Relaxed structures from a DFT study of Ca on Ge's site in GeSi (F-43m)

They can include metastable forms and reference structures, such as a clean host or a free molecule. Learned potentials proposed many of the starting structures, and made any amorphous part.

A periodic cell (CaGe26Si27), relaxed in r2SCAN:
54
Lattice="-8.3202 0 8.3202 0 8.3202 8.3202 -8.3202 8.3202 0" pbc="T T T"
Ge -5.571 2.9 2.78
Ge -2.851 0.225 2.851
Ge -8.354 5.555 2.909
Si -4.171 4.275 4.18
Si -6.934 7.032 4.17
Si -9.689 9.825 4.218
Ge -5.467 0.194 5.472
Ge -2.773 2.902 5.582
Ge -11.081 5.546 5.588
Ge -5.572 5.627 5.577
Ge -8.343 8.371 5.575
Ge -8.349 2.736 5.662
Si -6.939 4.199 6.945
Si -4.163 7.029 6.943
Si -6.944 9.767 6.949
Si -9.715 6.973 6.959
Si -12.456 9.812 6.976
Si -9.687 12.594 6.989
Ge -11.014 2.755 8.313
Ge -13.784 5.568 8.324
Ge -8.333 5.571 8.341
Ge -11.1 8.368 8.333
Ge -5.57 8.37 8.346
Ge -8.334 11.145 8.343
Ge -5.658 2.733 8.354
Ge -2.901 5.552 8.367
Ca -8.364 15.527 8.364
Si -15.486 9.572 9.514
Si -9.728 4.202 9.738
Si -12.506 7.032 9.742
Si -6.95 6.973 9.722
Si -9.724 9.764 9.731
Si -4.213 9.828 9.688
Si -12.567 12.412 9.718
Si -6.979 12.593 9.698
Si -10.241 14.976 10.253
Ge -8.309 2.749 11.021
Ge -13.952 8.461 11.044
Ge -5.583 5.543 11.088
Ge -11.095 5.63 11.104
Ge -8.324 8.37 11.105
Ge -11.127 11.107 11.137
Si -15.274 12.432 12.441
Si -9.731 7.032 12.513
Si -12.491 9.686 12.505
Si -6.968 9.814 12.464
Si -12.467 15.227 12.473
Si -9.708 12.419 12.57
Ge -8.308 5.566 13.787
Ge -13.858 11.112 13.868
Ge -11.035 8.457 13.962
Si -14.8 15.041 14.808
Si -12.438 12.439 15.282
Si -9.507 9.581 15.493

A periodic cell (CaGe63Si64), relaxed in r2SCAN:
128
Lattice="-11.0936 0 11.0936 0 11.0936 11.0936 -11.0936 11.0936 0" pbc="T T T"
Ge -5.511 5.508 0.003
Ge -2.839 0.168 2.835
Ge -5.564 2.797 2.774
Ge -8.325 5.586 2.767
Ge -11.091 8.283 2.865
Si -4.159 4.175 4.156
Si -6.931 6.958 4.159
Si -9.684 9.75 4.158
Si -12.441 12.542 4.187
Ge -8.312 2.795 5.524
Ge -0.004 5.506 5.507
Ge -5.547 5.558 5.543
Ge -13.857 8.312 5.549
Ge -8.33 8.326 5.548
Ge -2.777 2.797 5.562
Ge -11.097 11.095 5.552
Si -6.933 4.174 6.931
Si -9.708 6.929 6.936
Si -4.162 6.957 6.929
Si -12.479 9.706 6.937
Si -6.936 9.713 6.932
Si -15.251 12.481 6.929
Si -9.706 12.489 6.929
Si -12.481 15.274 6.946
Ge -8.234 0.153 8.23
Ge -5.525 2.796 8.311
Ge -13.861 5.538 8.322
Ge -8.329 5.54 8.326
Ge -2.768 5.587 8.324
Ge -16.637 8.314 8.326
Ge -11.093 8.315 8.323
Ge -5.551 8.326 8.326
Ge -13.865 11.095 8.318
Ge -8.323 11.099 8.319
Ge -11.097 13.869 8.317
Ge -8.318 16.629 8.316
Si -9.709 4.137 9.706
Si -12.476 6.927 9.708
Si -6.938 6.929 9.706
Si -15.248 9.708 9.705
Si -9.705 9.709 9.703
Si -4.161 9.749 9.681
Si -17.996 12.537 9.736
Si -12.478 12.484 9.707
Si -6.932 12.488 9.702
Si -9.707 15.25 9.704
Si -15.239 15.272 9.704
Si -12.455 18.056 9.725
Ge -11.093 5.53 11.091
Ge -5.592 5.494 11.087
Ge -19.333 8.295 11.09
Ge -13.862 8.316 11.09
Ge -8.325 8.314 11.091
Ge -2.867 8.282 11.089
Ge -16.634 11.094 11.088
Ge -11.093 11.09 11.091
Ge -5.554 11.095 11.094
Ge -19.483 13.811 11.128
Ge -13.867 13.868 11.089
Ge -8.321 13.867 11.094
Ge -11.093 16.634 11.091
Ca -11.137 21.127 11.13
Si -20.95 12.326 12.334
Si -4.19 12.543 12.436
Si -12.478 4.139 12.476
Si -15.249 6.933 12.476
Si -9.711 6.926 12.474
Si -18.028 9.748 12.501
Si -12.482 9.71 12.479
Si -6.939 9.707 12.475
Si -15.256 12.488 12.48
Si -9.709 12.483 12.476
Si -18.072 15.209 12.473
Si -12.48 15.249 12.479
Si -6.949 15.273 12.477
Si -15.308 17.958 12.477
Si -9.727 18.053 12.454
Si -13.016 20.423 13.015
Ge -19.448 11.175 13.83
Ge -22.143 13.822 13.8
Ge -13.858 5.542 13.855
Ge -8.323 5.539 13.86
Ge -16.637 8.328 13.856
Ge -11.093 8.317 13.859
Ge -5.551 8.311 13.852
Ge -13.868 11.097 13.864
Ge -8.319 11.095 13.863
Ge -16.652 13.861 13.868
Ge -11.09 13.867 13.866
Ge -13.869 16.627 13.868
Si -12.479 6.933 15.246
Si -9.706 9.706 15.244
Si -6.931 12.481 15.249
Si -20.804 15.221 15.215
Si -9.706 15.271 15.238
Si -18.029 18.023 15.248
Si -15.241 20.789 15.238
Si -15.254 9.713 15.252
Si -18.026 12.465 15.254
Si -12.483 12.487 15.252
Si -15.256 15.242 15.255
Si -12.479 17.962 15.305
Ge -13.858 8.327 16.636
Ge -8.328 8.313 16.635
Ge -16.642 11.098 16.639
Ge -11.088 11.094 16.628
Ge -19.411 13.864 16.628
Ge -16.639 16.639 16.638
Ge -16.632 22.177 16.631
Ge -13.869 13.86 16.651
Ge -11.089 16.591 16.681
Si -12.502 9.749 18.024
Si -15.255 12.464 18.025
Si -9.739 12.536 17.992
Si -18.023 15.244 18.022
Si -20.799 17.968 17.979
Si -15.25 18.023 18.028
Si -18.017 20.791 18.015
Si -12.473 15.211 18.067
Ge -11.09 8.295 19.327
Ge -13.831 11.174 19.447
Ge -16.629 13.863 19.409
Ge -11.13 13.813 19.478
Si -20.338 20.509 20.335
Si -15.219 15.222 20.803
Si -17.983 17.971 20.797
Si -12.335 12.331 20.946
Ge -13.802 13.823 22.141

A periodic cell (CaGe26Si27), relaxed in r2SCAN:
54
Lattice="-8.3202 0 8.3202 0 8.3202 8.3202 -8.3202 8.3202 0" pbc="T T T"
Ca -8.037 8.598 1.104
Si -4.164 4.123 4.108
Si -6.941 6.922 4.119
Si -9.666 9.642 4.103
Ge -2.764 2.718 5.468
Ge -5.549 5.519 5.493
Ge -8.302 8.288 5.544
Ge -5.511 11.069 5.569
Ge -2.659 8.293 5.701
Ge -8.339 13.923 5.713
Si -6.983 4.152 6.847
Si -12.458 9.607 6.83
Si -9.701 6.9 6.923
Si -4.163 6.87 6.934
Si -6.912 9.676 6.932
Si -9.746 12.4 6.933
Ge -5.615 2.659 8.086
Ge -8.312 5.513 8.315
Ge -11.087 8.29 8.308
Ge -5.544 8.262 8.316
Ge -8.32 11.046 8.314
Ge -11.285 13.62 8.305
Si -9.717 4.133 9.686
Si -12.464 6.89 9.692
Si -6.94 6.902 9.718
Si -9.688 9.658 9.71
Si -4.146 9.687 9.657
Si -6.915 12.45 9.671
Si -9.975 14.901 9.706
Si -12.721 12.184 9.865
Si -14.427 10.481 10.377
Ge -2.777 8.266 11.037
Ge -11.067 5.529 11.101
Ge -8.328 8.268 11.119
Ge -11.049 11.01 11.144
Ge -5.551 11.041 11.056
Ge -13.919 13.842 11.15
Ge -8.326 13.804 11.068
Ge -8.286 2.898 11.183
Ge -13.714 8.296 11.175
Si -9.706 6.9 12.539
Si -6.937 9.683 12.473
Si -9.69 12.446 12.499
Si -12.485 15.21 12.48
Si -12.359 9.635 12.62
Si -15.283 12.542 12.648
Ge -8.373 11.004 13.873
Ge -11.092 13.829 13.866
Ge -13.929 16.557 13.855
Si -12.452 12.452 15.291
Si -9.492 9.556 15.43
Si -15.343 15.372 15.418
Ge -11.037 11.022 16.579
Ge -13.886 13.866 16.593

A periodic cell (CaGe63Si64), relaxed in r2SCAN:
128
Lattice="-11.0936 0 11.0936 0 11.0936 11.0936 -11.0936 11.0936 0" pbc="T T T"
Ge -5.545 5.546 0.011
Ca -10.789 11.462 0.971
Ge -2.771 5.55 2.782
Ge -5.537 8.322 2.785
Si -4.166 4.155 4.148
Si -6.931 6.926 4.15
Si -9.725 9.716 4.146
Si -12.456 12.454 4.13
Ge -2.761 2.763 5.511
Ge -5.551 5.535 5.547
Ge -8.319 8.323 5.523
Ge -13.86 8.315 5.554
Ge -2.768 8.316 5.579
Ge -11.088 11.094 5.557
Ge -5.495 11.069 5.634
Ge -8.309 13.866 5.56
Ge -11.12 16.691 5.648
Si -6.941 4.146 6.928
Si -9.71 6.944 6.915
Si -4.167 6.915 6.943
Si -12.477 9.703 6.941
Si -15.232 12.467 6.912
Si -9.697 12.479 6.945
Si -6.939 9.685 6.952
Si -12.501 15.233 6.95
Ge -8.326 5.554 8.298
Ge -11.087 8.316 8.324
Ge -5.565 8.283 8.335
Ge -13.865 11.088 8.325
Ge -8.32 11.082 8.333
Ge -16.629 13.845 8.29
Ge -11.094 13.856 8.328
Ge -5.528 13.863 8.34
Ge -13.903 16.598 8.336
Ge -8.316 16.639 8.338
Ge -11.071 19.467 8.403
Si -9.764 4.181 9.635
Si -18.012 12.416 9.629
Si -12.481 6.931 9.705
Si -6.938 6.89 9.736
Si -15.257 9.703 9.709
Si -9.707 9.699 9.72
Si -4.181 9.708 9.686
Si -12.479 12.472 9.714
Si -6.93 12.477 9.713
Si -15.295 15.226 9.734
Si -9.708 15.246 9.715
Si -12.482 17.984 9.683
Ge -8.363 2.727 10.885
Ge -2.883 8.201 11.017
Ge -11.095 5.547 11.098
Ge -13.864 8.319 11.094
Ge -8.321 8.302 11.099
Ge -16.641 11.091 11.097
Ge -11.095 11.084 11.105
Ge -5.553 11.08 11.1
Ge -13.873 13.852 11.098
Ge -8.323 13.855 11.099
Ge -11.101 16.625 11.103
Ge -16.723 16.541 11.154
Si -12.505 4.161 12.462
Si -15.249 6.938 12.487
Si -9.715 6.934 12.493
Si -18.025 9.682 12.466
Si -12.482 9.697 12.493
Si -6.941 9.697 12.486
Si -15.242 12.461 12.492
Si -9.707 12.471 12.49
Si -4.156 12.494 12.45
Si -12.484 15.234 12.488
Si -6.933 15.245 12.48
Si -15.323 17.944 12.494
Si -9.69 18.014 12.466
Si -12.704 20.52 12.536
Si -18.187 15.079 12.571
Si -19.973 13.302 13.146
Ge -2.78 11.081 13.831
Ge -11.081 2.896 13.936
Ge -8.354 5.554 13.906
Ge -11.101 8.312 13.886
Ge -19.312 11.091 13.926
Ge -13.865 11.075 13.887
Ge -8.324 11.079 13.878
Ge -16.616 13.825 13.902
Ge -11.095 13.852 13.878
Ge -5.55 13.851 13.863
Ge -13.867 16.626 13.877
Ge -8.323 16.624 13.868
Ge -16.641 19.406 13.87
Ge -11.1 19.371 13.868
Si -12.486 6.931 15.281
Si -15.248 9.697 15.285
Si -9.715 9.702 15.268
Si -17.952 12.449 15.347
Si -12.48 12.468 15.268
Si -6.936 12.47 15.258
Si -15.251 15.243 15.273
Si -9.705 15.24 15.262
Si -18.031 18.022 15.264
Si -12.483 18 15.282
Si -15.254 20.785 15.264
Si -20.822 15.33 15.369
Ge -16.642 16.634 16.649
Ge -19.427 19.399 16.648
Ge -16.645 22.178 16.646
Ge -11.101 11.08 16.662
Ge -13.868 13.849 16.659
Ge -8.33 13.843 16.65
Ge -11.091 16.62 16.65
Si -18.02 15.246 18.049
Si -12.484 15.244 18.031
Si -15.254 18.023 18.036
Si -18.044 20.777 18.027
Si -12.478 9.703 18.07
Si -15.207 12.459 18.093
Si -9.719 12.469 18.051
Si -20.808 18.065 18.098
Ge -11.16 13.825 19.421
Ge -13.867 16.633 19.416
Ge -16.645 19.408 19.417
Ge -19.469 22.117 19.426
Ge -13.802 11.115 19.492
Si -15.251 15.263 20.822
Si -18.016 18.016 20.816
Si -12.348 12.382 20.93
Si -20.895 20.891 20.95
Ge -13.844 13.842 22.127
Ge -19.431 19.416 22.144

A periodic cell (CaGe26Si27, charge -1, atomic moments summing to 0.5 μB), relaxed in r2SCAN:
54
Lattice="-8.3202 0 8.3202 0 8.3202 8.3202 -8.3202 8.3202 0" pbc="T T T"
Ge -2.697 0.239 2.704
Ge -5.549 2.854 2.743
Ge -8.305 5.508 2.858
Si -4.144 4.226 4.141
Si -6.91 7.004 4.137
Si -9.622 9.832 4.17
Ge -5.405 0.039 5.409
Ge -2.743 2.855 5.544
Ge -11.06 5.556 5.54
Ge -5.55 5.578 5.542
Ge -8.313 8.352 5.542
Si -6.919 4.155 6.92
Si -9.688 6.955 6.928
Si -4.143 7.001 6.904
Si -12.451 9.75 6.902
Si -6.91 9.755 6.909
Si -9.651 12.553 6.924
Ge -8.302 5.549 8.303
Ge -2.848 5.511 8.292
Ge -13.845 5.614 8.272
Ge -11.08 8.349 8.3
Ge -5.544 8.35 8.31
Ge -13.928 11.01 8.317
Ge -8.31 11.116 8.308
Ca -8.688 15.719 8.712
Si -15.416 9.608 9.559
Si -4.172 9.823 9.627
Si -9.7 4.182 9.697
Si -12.489 7.002 9.709
Si -6.925 6.953 9.69
Si -9.699 9.736 9.704
Si -12.545 12.412 9.667
Si -6.932 12.556 9.654
Si -10.534 14.579 10.524
Ge -8.231 2.806 11.034
Ge -13.905 8.443 11.036
Ge -11.074 5.606 11.072
Ge -5.529 5.558 11.06
Ge -8.296 8.346 11.082
Ge -11.094 11.11 11.098
Si -12.306 15.244 12.312
Si -9.71 7.001 12.488
Si -12.467 9.705 12.474
Si -6.899 9.746 12.456
Si -15.245 12.524 12.45
Si -9.666 12.405 12.56
Ge -8.272 5.612 13.839
Ge -13.843 11.142 13.839
Ge -11.033 8.44 13.909
Ge -8.316 11.003 13.936
Si -15.071 15.314 15.065
Si -12.456 12.517 15.25
Si -9.553 9.598 15.423
Ge -11.033 11.116 16.552

A periodic cell (CaGe63Si64, charge -1, atomic moments summing to 0.5 μB), relaxed in r2SCAN:
128
Lattice="-11.0936 0 11.0936 0 11.0936 11.0936 -11.0936 11.0936 0" pbc="T T T"
Ge -2.738 0.157 2.742
Ge -5.547 2.783 2.769
Ge -8.322 5.57 2.767
Ge -11.071 8.261 2.852
Si -4.153 4.172 4.153
Si -6.929 6.95 4.156
Si -9.686 9.74 4.15
Si -12.425 12.545 4.165
Ge -8.299 2.772 5.527
Ge -2.767 2.785 5.548
Ge -5.541 5.556 5.542
Ge -8.328 8.322 5.544
Ge -11.094 11.094 5.545
Ge -5.548 11.099 5.55
Ge -13.848 8.298 5.556
Si -6.924 4.165 6.926
Si -9.704 6.922 6.933
Si -4.155 6.951 6.929
Si -12.477 9.705 6.934
Si -6.933 9.705 6.932
Si -15.252 12.467 6.907
Si -9.703 12.484 6.929
Si -12.478 15.266 6.937
Ge -8.241 0.053 8.243
Ge -13.858 5.537 8.318
Ge -8.321 5.535 8.323
Ge -2.765 5.57 8.321
Ge -16.637 8.318 8.318
Ge -11.088 8.315 8.317
Ge -5.545 8.321 8.327
Ge -13.864 11.095 8.312
Ge -8.318 11.093 8.319
Ge -16.617 13.867 8.301
Ge -11.092 13.867 8.317
Si -9.703 4.135 9.705
Si -12.471 6.929 9.705
Si -6.93 6.922 9.706
Si -15.248 9.709 9.702
Si -9.702 9.704 9.703
Si -4.151 9.739 9.685
Si -18.01 12.506 9.706
Si -12.476 12.48 9.703
Si -6.928 12.484 9.704
Si -15.244 15.254 9.694
Si -9.703 15.253 9.705
Si -12.447 18.047 9.7
Ge -11.088 5.532 11.09
Ge -19.387 8.338 11.068
Ge -13.861 8.318 11.088
Ge -8.315 8.315 11.089
Ge -2.847 8.262 11.067
Ge -16.64 11.092 11.087
Ge -11.089 11.089 11.091
Ge -5.544 11.093 11.094
Ge -19.469 13.803 11.115
Ge -13.863 13.864 11.088
Ge -8.316 13.866 11.094
Ge -16.679 16.573 11.086
Ge -11.092 16.636 11.092
Ca -11.496 21.287 11.502
Si -20.93 12.366 12.364
Si -4.165 12.541 12.429
Si -9.702 18.047 12.449
Si -12.475 4.143 12.475
Si -15.251 6.937 12.477
Si -9.704 6.929 12.473
Si -18.038 9.736 12.492
Si -12.479 9.708 12.48
Si -6.93 9.702 12.479
Si -15.255 12.482 12.476
Si -9.7 12.478 12.48
Si -18.069 15.203 12.467
Si -12.479 15.248 12.481
Si -6.937 15.266 12.48
Si -15.302 17.959 12.462
Si -13.321 20.06 13.32
Ge -19.44 11.168 13.835
Ge -22.12 13.862 13.827
Ge -16.642 19.392 13.85
Ge -13.855 5.547 13.855
Ge -16.639 8.334 13.856
Ge -11.086 8.318 13.862
Ge -13.865 11.097 13.866
Ge -8.307 11.092 13.866
Ge -16.649 13.857 13.868
Ge -11.086 13.863 13.866
Ge -19.408 16.634 13.86
Ge -13.868 16.624 13.873
Si -15.142 20.761 15.147
Si -9.7 9.709 15.249
Si -20.794 15.258 15.242
Si -9.692 15.253 15.247
Si -18.027 18.027 15.246
Si -12.476 6.937 15.251
Si -15.255 9.714 15.254
Si -18.025 12.467 15.257
Si -12.476 12.482 15.256
Si -6.905 12.466 15.255
Si -15.253 15.238 15.256
Si -12.46 17.959 15.309
Ge -13.856 8.334 16.639
Ge -11.085 11.092 16.64
Ge -19.41 13.867 16.634
Ge -22.182 16.634 16.632
Ge -16.637 16.641 16.638
Ge -19.409 19.41 16.637
Ge -16.584 22.14 16.588
Ge -13.866 13.856 16.653
Ge -11.084 16.573 16.683
Si -12.492 9.736 18.038
Si -15.254 12.465 18.029
Si -9.705 12.504 18.012
Si -18.022 15.251 18.024
Si -20.796 18.014 18.011
Si -15.246 18.024 18.032
Si -17.985 20.799 17.985
Si -12.464 15.202 18.071
Ge -11.066 8.338 19.386
Ge -13.832 11.167 19.443
Ge -16.631 13.867 19.411
Ge -19.411 16.64 19.412
Ge -11.112 13.803 19.47
Si -20.639 20.79 20.638
Si -15.241 15.255 20.799
Si -18.011 18.015 20.798
Si -12.359 12.365 20.932
Ge -13.825 13.858 22.123
Ge -16.632 16.633 22.183

A periodic cell (CaGe26Si27, charge -1, atomic moments summing to 0.5 μB), relaxed in r2SCAN:
54
Lattice="-8.3202 0 8.3202 0 8.3202 8.3202 -8.3202 8.3202 0" pbc="T T T"
Ge -2.754 2.768 0.064
Ge -5.482 2.754 2.801
Ge -8.265 5.464 2.823
Ge -11.015 8.295 2.805
Si -6.885 6.933 4.126
Si -4.096 4.159 4.181
Si -9.638 9.724 4.167
Ge -5.51 5.544 5.541
Ge -8.272 8.294 5.542
Ge -8.201 2.722 5.566
Ge -11.035 5.507 5.568
Ge -13.8 8.276 5.591
Ge -11.03 11.086 5.573
Si -6.861 4.145 6.946
Si -9.663 6.925 6.94
Si -4.12 6.922 6.937
Si -6.898 9.701 6.93
Si -9.644 12.492 6.947
Si -12.437 9.716 6.954
Ge -8.279 5.519 8.32
Ge -11.062 8.296 8.327
Ge -5.509 8.312 8.325
Ge -8.265 11.087 8.334
Ge -13.844 11.053 8.368
Ge -11.031 13.864 8.352
Si -15.42 9.636 9.504
Si -9.659 4.149 9.737
Si -12.484 6.933 9.707
Si -6.888 6.912 9.713
Si -9.664 9.694 9.699
Si -4.113 9.67 9.746
Si -12.449 12.468 9.694
Si -6.868 12.472 9.727
Si -9.635 15.162 9.818
Ge -13.968 8.358 10.951
Ge -11.063 5.552 11.085
Ge -8.272 8.309 11.098
Ge -16.55 11.063 11.074
Ge -11.063 11.068 11.077
Ge -13.811 13.853 11.109
Si -12.553 9.682 12.366
Si -9.661 6.915 12.483
Si -6.842 9.66 12.493
Si -9.662 12.382 12.538
Si -15.234 12.478 12.474
Si -12.413 15.228 12.508
Ge -11.181 8.292 13.733
Ge -13.839 11.078 13.85
Ge -16.553 13.879 13.899
Si -10.533 10.561 14.389
Si -12.433 12.434 15.268
Si -15.198 15.26 15.323
Ca -9.089 8.61 15.974
Ge -13.835 13.836 16.632

A periodic cell (CaGe26Si27), relaxed in HSE06:
54
Lattice="-8.3202 0 8.3202 0 8.3202 8.3202 -8.3202 8.3202 0" pbc="T T T"
Ge -2.735 0.35 2.71
Ge -5.581 2.913 2.736
Ge -8.365 5.519 2.924
Si -4.16 4.26 4.14
Si -6.928 7.017 4.147
Si -9.64 9.865 4.206
Ge -5.307 0.061 5.295
Ge -5.567 5.593 5.546
Ge -8.337 8.354 5.546
Ge -2.753 2.918 5.563
Ge -11.041 5.485 5.576
Si -6.924 4.153 6.912
Si -9.7 6.947 6.928
Si -4.165 7.014 6.907
Si -12.423 9.743 6.88
Si -6.941 9.758 6.919
Si -9.666 12.604 6.98
Ge -11.014 2.773 8.249
Ge -5.66 2.621 8.268
Ge -8.314 5.539 8.299
Ge -2.948 5.509 8.349
Ge -13.847 5.616 8.272
Ge -11.085 8.339 8.299
Ge -5.567 8.352 8.311
Ge -8.334 11.124 8.318
Ca -8.572 15.494 8.526
Si -15.495 9.526 9.501
Si -4.23 9.861 9.616
Si -9.72 4.195 9.702
Si -6.941 6.947 9.683
Si -12.504 7.011 9.706
Si -9.714 9.732 9.702
Si -12.603 12.319 9.655
Si -6.998 12.602 9.653
Si -10.481 14.781 10.465
Ge -8.267 2.775 10.997
Ge -5.584 5.485 11.022
Ge -13.938 8.441 11.021
Ge -11.087 5.623 11.071
Ge -8.31 8.338 11.072
Ge -11.113 11.086 11.104
Si -12.232 15.065 12.217
Si -6.894 9.741 12.413
Si -9.721 7.01 12.488
Si -12.488 9.683 12.475
Si -15.271 12.472 12.456
Si -9.666 12.333 12.586
Ge -8.281 5.616 13.828
Ge -13.86 11.11 13.843
Ge -11.035 8.44 13.923
Ge -8.283 10.954 13.959
Si -14.941 15.313 14.928
Si -12.48 12.472 15.259
Si -9.514 9.541 15.469

A periodic cell (CaGe26Si27, charge -1, net moment 1 μB), relaxed in HSE06:
54
Lattice="-8.3202 0 8.3202 0 8.3202 8.3202 -8.3202 8.3202 0" pbc="T T T"
Ge -2.697 0.228 2.684
Ge -5.555 2.857 2.738
Ge -8.319 5.486 2.878
Si -4.153 4.238 4.129
Si -6.926 7.005 4.129
Si -9.646 9.829 4.157
Ge -2.758 2.862 5.533
Ge -11.061 5.523 5.548
Ge -5.553 5.589 5.532
Ge -8.331 8.353 5.53
Si -6.921 4.168 6.908
Si -9.703 6.954 6.919
Si -4.148 7.002 6.905
Si -12.461 9.737 6.874
Si -6.924 9.748 6.908
Si -9.662 12.555 6.924
Ge -5.635 2.663 8.283
Ge -2.889 5.482 8.294
Ge -13.86 5.614 8.259
Ge -8.312 5.552 8.297
Ge -11.094 8.348 8.288
Ge -5.547 8.35 8.312
Ge -8.322 11.113 8.305
Ca -8.688 15.636 8.676
Si -15.472 9.582 9.511
Si -4.175 9.823 9.63
Si -6.949 12.557 9.649
Si -9.718 4.198 9.698
Si -12.509 7.007 9.693
Si -6.931 6.951 9.687
Si -9.71 9.728 9.694
Si -12.576 12.369 9.656
Si -10.533 14.577 10.51
Ge -8.259 2.794 11.014
Ge -5.551 5.525 11.045
Ge -13.932 8.444 11.016
Ge -11.088 5.627 11.067
Ge -8.3 8.348 11.076
Ge -11.105 11.092 11.094
Si -12.277 15.174 12.268
Si -6.891 9.735 12.449
Si -15.266 12.502 12.444
Si -9.712 7.008 12.486
Si -12.485 9.695 12.471
Si -9.67 12.371 12.568
Ge -5.377 8.329 13.684
Ge -8.278 5.61 13.831
Ge -13.856 11.13 13.837
Ge -11.033 8.442 13.914
Ge -8.297 10.987 13.942
Si -15.083 15.354 15.054
Si -12.469 12.499 15.254
Si -9.524 9.58 15.451
Ge -11.029 11.108 16.56

A periodic cell (CaGe26Si27, charge -2), relaxed in HSE06:
54
Lattice="-8.3202 0 8.3202 0 8.3202 8.3202 -8.3202 8.3202 0" pbc="T T T"
Ge -5.524 2.808 2.728
Ge -2.768 0.07 2.76
Ge -8.254 5.501 2.776
Si -4.135 4.215 4.114
Si -6.904 6.996 4.092
Si -9.658 9.771 4.115
Ge -2.752 2.807 5.505
Ge -5.528 5.592 5.51
Ge -8.312 8.335 5.509
Si -6.906 4.183 6.888
Si -9.699 6.95 6.904
Si -4.108 6.989 6.892
Si -12.479 9.741 6.886
Si -6.904 9.73 6.892
Si -9.643 12.516 6.863
Ge -2.792 5.488 8.243
Ge -5.58 2.736 8.3
Ge -8.303 5.553 8.29
Ge -11.095 8.34 8.279
Ge -5.522 8.333 8.299
Ge -8.303 11.103 8.286
Ca -8.922 15.914 8.894
Si -15.414 9.641 9.488
Si -4.126 9.766 9.643
Si -6.885 12.523 9.624
Si -9.705 4.183 9.687
Si -6.913 6.945 9.686
Si -12.512 6.98 9.67
Si -9.691 9.71 9.676
Si -12.498 12.441 9.666
Si -10.586 14.356 10.575
Ge -8.248 2.78 11.015
Ge -13.912 8.444 10.991
Ge -5.523 5.545 11.069
Ge -11.074 5.619 11.053
Ge -8.291 8.338 11.078
Ge -11.088 11.068 11.073
Si -15.26 12.502 12.431
Si -9.688 6.979 12.49
Si -12.471 9.681 12.458
Si -6.902 9.746 12.459
Si -9.69 12.458 12.474
Si -12.466 15.288 12.456
Ge -13.836 11.125 13.822
Ge -16.55 13.919 13.841
Ge -11.084 13.87 13.841
Ge -5.553 8.319 13.855
Ge -11.006 8.439 13.896
Ge -8.321 11.071 13.871
Si -12.45 12.503 15.249
Si -15.318 15.412 15.286
Si -9.5 9.648 15.381
Ge -11.027 11.096 16.547
Ge -13.866 13.928 16.527

A periodic cell (CaGe26Si27), relaxed in DD-RSH-CAM:
54
Lattice="-8.3202 0 8.3202 0 8.3202 8.3202 -8.3202 8.3202 0" pbc="T T T"
Ge -2.732 0.352 2.707
Ge -5.582 2.916 2.734
Ge -8.363 5.519 2.926
Si -4.16 4.261 4.14
Si -6.925 7.021 4.142
Si -9.638 9.869 4.206
Ge -5.3 0.066 5.288
Ge -5.567 5.596 5.546
Ge -8.337 8.353 5.545
Ge -2.752 2.922 5.564
Ge -11.043 5.485 5.576
Si -6.923 4.152 6.911
Si -9.7 6.947 6.929
Si -4.16 7.017 6.904
Si -12.423 9.746 6.88
Si -6.941 9.758 6.919
Si -9.663 12.609 6.982
Ge -11.007 2.768 8.244
Ge -5.668 2.612 8.27
Ge -8.314 5.537 8.3
Ge -2.951 5.507 8.347
Ge -13.849 5.622 8.271
Ge -11.086 8.34 8.3
Ge -5.566 8.351 8.311
Ge -8.334 11.124 8.318
Ca -8.577 15.475 8.53
Si -15.512 9.512 9.486
Si -4.23 9.864 9.613
Si -9.72 4.193 9.702
Si -6.941 6.947 9.684
Si -12.507 7.015 9.708
Si -9.715 9.734 9.704
Si -12.608 12.315 9.652
Si -6.999 12.607 9.651
Si -10.485 14.771 10.469
Ge -8.261 2.77 10.99
Ge -5.584 5.485 11.023
Ge -13.945 8.451 11.013
Ge -11.087 5.625 11.07
Ge -8.31 8.338 11.073
Ge -11.114 11.088 11.106
Si -12.232 15.071 12.217
Si -6.894 9.743 12.413
Si -9.723 7.014 12.491
Si -12.486 9.68 12.474
Si -15.273 12.471 12.456
Si -9.663 12.329 12.59
Ge -8.279 5.622 13.83
Ge -13.858 11.109 13.841
Ge -11.027 8.45 13.93
Ge -8.284 10.946 13.967
Si -14.942 15.326 14.929
Si -12.481 12.471 15.261
Si -9.499 9.527 15.486

A periodic cell (CaGe26Si27, charge -1, net moment 1 μB), relaxed in DD-RSH-CAM:
54
Lattice="-8.3202 0 8.3202 0 8.3202 8.3202 -8.3202 8.3202 0" pbc="T T T"
Ge -2.689 0.229 2.678
Ge -5.556 2.859 2.736
Ge -8.318 5.485 2.88
Si -4.153 4.24 4.129
Si -6.923 7.01 4.124
Si -9.643 9.833 4.157
Ge -5.372 0.014 5.36
Ge -2.756 2.864 5.534
Ge -11.064 5.522 5.549
Ge -5.553 5.593 5.532
Ge -8.331 8.352 5.53
Si -6.92 4.168 6.907
Si -9.703 6.953 6.919
Si -4.144 7.006 6.902
Si -12.461 9.74 6.875
Si -6.923 9.748 6.907
Si -9.658 12.56 6.925
Ge -5.642 2.656 8.285
Ge -2.891 5.48 8.293
Ge -13.863 5.621 8.256
Ge -8.312 5.55 8.298
Ge -11.096 8.347 8.289
Ge -5.546 8.349 8.311
Ge -8.322 11.112 8.305
Ca -8.693 15.612 8.68
Si -15.488 9.567 9.495
Si -4.174 9.825 9.627
Si -6.95 12.563 9.645
Si -9.719 4.195 9.698
Si -12.513 7.01 9.695
Si -6.931 6.951 9.687
Si -9.711 9.728 9.695
Si -12.579 12.365 9.655
Si -10.539 14.566 10.515
Ge -8.253 2.788 11.007
Ge -5.55 5.525 11.047
Ge -13.939 8.455 11.008
Ge -11.087 5.629 11.066
Ge -8.301 8.347 11.077
Ge -11.106 11.092 11.095
Si -12.277 15.18 12.268
Si -6.893 9.738 12.449
Si -15.269 12.503 12.444
Si -9.714 7.012 12.489
Si -12.485 9.692 12.471
Si -9.67 12.367 12.572
Ge -8.275 5.618 13.835
Ge -13.855 11.131 13.836
Ge -11.025 8.452 13.921
Ge -8.299 10.98 13.949
Si -15.087 15.371 15.057
Si -12.47 12.499 15.258
Si -9.507 9.565 15.467
Ge -11.022 11.102 16.554
